Monoclinic Ti3Co2Al2 from first principles

The starting structure is that of Al (Fm-3m), with 3/7 of the Al replaced by Ti and 2/7 of the Al replaced by Co in one ordered arrangement.

PBEsol: plane-wave DFT (Quantum ESPRESSO), gave the structure
MACE-MPA-0: machine-learned potential, relaxed for itself

Computing times, on virtual CPUs of a shared server
Method | k-points | One run
PBEsol (Quantum ESPRESSO) | 13×13×6 | 7.1 min on 8 CPUs
MACE-MPA-0 | n/a | under 1 s on 1 CPU
One run is the wall time to compute the 7-atom cell from scratch, at fixed geometry with those k-points, plus any analysis of its bands, orbitals and charges, which differs between methods.

The density of states is a broadened average over interpolated bands, and can be 20% or more from the value at the Fermi level itself. The properties listed below are for a state with no moment on Co. The k-mesh alone can make changes of about 3% in the density of states, so its trend here is hardly resolved.

The crystal is monoclinic, C2/m (No. 12), with a = 10.383 Å, b = 2.894 Å, c = 6.586 Å, β = 103.6°. Its sites are Al 4i (0.2671, 0, 0.340); Ti 4i (0.8707, 0, 0.073), 2c (0, 0, 1/2); Co 4i (0.5722, 0, 0.217).

At 0 K, MACE-MPA-0 finds it unstable, with imaginary vibration in a supercell of 28 atoms (down to 48i cm⁻¹).

Property | Method and value
Formation energy (eV/atom) | PBEsol gives −0.351, MACE-MPA-0 gives −0.352
Volume per atom (Å³) | PBEsol gives 13.74, MACE-MPA-0 gives 14.28
Bulk modulus (GPa) | MACE-MPA-0 gives 146
Density of states at E_F (states/eV per atom) | PBEsol gives 0.88

It has no band gap in PBEsol, and the states at the Fermi level are mainly Ti d and Co d. The force field EAM has no result, as it relaxes the parent to another structure.